Relaxed structures: Rh2AsBi

Films of Rh2AsBi were cut with (010) or (100) faces. Each has the bulk's composition, and bare surfaces. Indices refer to the conventional cell of the ordered crystal (P21/c). The in-plane lattice was held at the bulk's, and all atoms relaxed.

Rh2AsBi (P21/c), relaxed in PBEsol:
{"group": "P2_1/c", "cell": {"a": 7.664, "b": 6.514, "c": 5.834, "beta": 97.14}, "sites": [["As", "4e", 0.1073, 0.0558, 0.318], ["Bi", "4e", 0.3785, 0.5843, 0.2517], ["Rh", "4e", 0.0964, 0.6994, 0.5036], ["Rh", "4e", 0.2895, 0.2066, 0.0586]]}

Rh2AsBi (P21/c), relaxed in r2SCAN+SOC:
{"group": "P2_1/c", "cell": {"a": 7.78, "b": 6.548, "c": 5.895, "beta": 98.12}, "sites": [["As", "4e", 0.1085, 0.0583, 0.3174], ["Bi", "4e", 0.3735, 0.5819, 0.2612], ["Rh", "4e", 0.0951, 0.7019, 0.5054], ["Rh", "4e", 0.2899, 0.2068, 0.066]]}

The (010) surface of Rh2AsBi (P21/c), 9.8 Å film, relaxed in r2SCAN:
24
Lattice="5.8896 -0.0564 0 -1.0354 7.6957 0 0 0 22.0441" pbc="T T F"
As 1.683 0.833 6.555
Bi 0.647 4.84 6.655
Rh 0.113 2.325 7.611
Rh -0.882 7.045 7.73
Rh 3.022 2.213 7.974
Rh 1.915 6.936 8.067
Bi 3.677 4.766 8.613
As 4.626 0.81 8.98
As 0.273 6.755 9.808
Bi 1.249 2.833 9.943
Rh 2.888 0.637 10.829
Rh 1.873 5.319 10.853
Rh -0.057 0.665 11.215
Rh 4.818 5.291 11.191
Bi 4.194 2.805 12.101
As 3.218 6.727 12.236
As 1.681 0.838 13.064
Bi 0.732 4.794 13.431
Rh 4.86 6.907 13.977
Rh 0.078 2.241 14.07
Rh 2.063 7.017 14.314
Rh 3.058 2.297 14.433
Bi 3.592 4.812 15.389
As 4.628 0.805 15.49

The (010) surface of Rh2AsBi (P21/c), 9.8 Å film, relaxed in PBEsol:
24
Lattice="5.8336 -0.0001 0 -0.9529 7.6048 0 0 0 22.0441" pbc="T T F"
As 1.661 0.828 6.566
Bi 0.805 4.761 6.706
Rh 0.07 2.304 7.623
Rh -0.814 6.949 7.719
Rh 2.955 2.211 8.007
Rh 1.982 6.88 8.093
Bi 3.751 4.713 8.638
As 4.596 0.84 9.011
As 0.315 6.712 9.806
Bi 1.174 2.861 9.966
Rh 2.861 0.677 10.787
Rh 1.96 5.297 10.823
Rh 4.877 5.297 11.221
Rh -0.056 0.677 11.257
Bi 4.091 2.861 12.079
As 3.232 6.712 12.238
As 1.679 0.841 13.033
Bi 0.834 4.713 13.406
Rh 0.038 2.211 14.037
Rh 4.898 6.88 13.952
Rh 2.102 6.949 14.325
Rh 2.987 2.304 14.421
Bi 3.722 4.761 15.339
As 4.578 0.828 15.478

The (010) surface of Rh2AsBi (P21/c), 9.8 Å film, relaxed in r2SCAN+SOC:
24
Lattice="5.8953 -0.0529 0 -1.0317 7.7127 0 0 0 22.0441" pbc="T T F"
As 1.687 0.836 6.561
Bi 0.645 4.848 6.642
Rh 0.114 2.321 7.615
Rh -0.88 7.069 7.737
Rh 3.032 2.22 7.97
Rh 1.925 6.966 8.066
Bi 3.677 4.786 8.615
As 4.629 0.814 8.981
As 0.279 6.769 9.812
Bi 1.258 2.836 9.947
Rh 2.887 0.632 10.831
Rh 1.879 5.331 10.85
Rh -0.061 0.658 11.213
Rh 4.827 5.305 11.195
Bi 4.206 2.81 12.097
As 3.227 6.743 12.232
As 1.682 0.841 13.063
Bi 0.73 4.813 13.429
Rh 4.873 6.94 13.978
Rh 0.084 2.246 14.074
Rh 2.068 7.043 14.307
Rh 3.062 2.295 14.43
Bi 3.593 4.822 15.402
As 4.635 0.809 15.483

The (100) surface of Rh2AsBi (P21/c), 7.6 Å film, relaxed in r2SCAN:
16
Lattice="6.5503 0 0 0 5.8896 0 0 0 18.757" pbc="T T F"
Bi 0.448 0.812 6.418
Bi 2.827 3.757 6.418
Rh 4.668 1.938 7.24
Rh 5.158 4.883 7.24
As 3.626 0.246 8.531
As 6.2 3.191 8.531
Rh 1.879 2.042 8.58
Rh 1.396 4.987 8.58
As 0.35 0.775 10.226
Rh 4.671 1.924 10.177
As 2.925 3.72 10.226
Rh 5.154 4.868 10.177
Rh 1.882 2.028 11.517
Rh 1.393 4.973 11.517
Bi 3.723 0.209 12.339
Bi 6.102 3.154 12.339

The (100) surface of Rh2AsBi (P21/c), 7.6 Å film, relaxed in PBEsol:
16
Lattice="6.5139 0 0 0 5.8336 0 0 0 18.757" pbc="T T F"
Bi 0.468 0.812 6.447
Bi 2.789 3.729 6.447
Rh 4.632 1.912 7.248
Rh 5.139 4.829 7.248
As 3.592 0.222 8.538
As 6.178 3.139 8.538
Rh 1.899 2.034 8.609
Rh 1.358 4.951 8.609
Rh 4.615 1.894 10.148
Rh 5.156 4.811 10.148
As 0.335 0.789 10.219
As 2.922 3.706 10.219
Rh 1.882 2.016 11.509
Rh 1.375 4.932 11.509
Bi 3.725 0.199 12.31
Bi 6.046 3.116 12.31

The (100) surface of Rh2AsBi (P21/c), 7.6 Å film, relaxed in r2SCAN+SOC:
16
Lattice="6.5475 0 0 0 5.8954 0 0 0 18.757" pbc="T T F"
Bi 0.438 0.807 6.393
Bi 2.836 3.755 6.393
Rh 4.672 1.946 7.24
Rh 5.15 4.893 7.24
As 3.63 0.258 8.541
As 6.191 3.206 8.541
Rh 1.872 2.051 8.576
Rh 1.402 4.999 8.576
As 0.357 0.764 10.216
Rh 4.675 1.919 10.181
As 2.917 3.712 10.216
Rh 5.146 4.866 10.181
Rh 1.876 2.024 11.517
Rh 1.398 4.972 11.517
Bi 3.711 0.215 12.364
Bi 6.11 3.162 12.364
